Relaxed structures: Ba2ZrTiO6

In Ba2ZrTiO6, every Ba atom was replaced by Ca, Sr or Pb. Each began in the structure of Ba2ZrTiO6, and the atoms and the lattice relaxed within its symmetry.

Ca2ZrTiO6 (Pmm2), unstable to distortion according to a learned potential, relaxed in PBE:
{"group": "Pmm2", "cell": {"a": 3.891, "b": 7.736, "c": 4.592}, "sites": [["Ca", "2h", 0.5, 0.2396, 0.7091], ["O", "1a", 0, 0, 0.5106], ["O", "1b", 0, 0.5, 0.5365], ["O", "1c", 0.5, 0, 0.0248], ["O", "1d", 0.5, 0.5, 0.9843], ["O", "2g", 0, 0.2385, 0.0032], ["Ti", "1a", 0, 0, 0.1258], ["Zr", "1b", 0, 0.5, 0.1135]]}

Sr2ZrTiO6 (Pmm2), held on the lattice of Ba2ZrTiO6, relaxed in PBE:
{"group": "Pmm2", "cell": {"a": 4.137, "b": 8.173, "c": 4.218}, "sites": [["O", "1a", 0, 0, 0.5384], ["O", "1b", 0, 0.5, 0.5572], ["O", "1c", 0.5, 0, 0.0558], ["O", "1d", 0.5, 0.5, 0.0285], ["O", "2g", 0, 0.2378, 0.0384], ["Sr", "2h", 0.5, 0.2373, 0.6358], ["Ti", "1a", 0, 0, 0.1131], ["Zr", "1b", 0, 0.5, 0.0789]]}
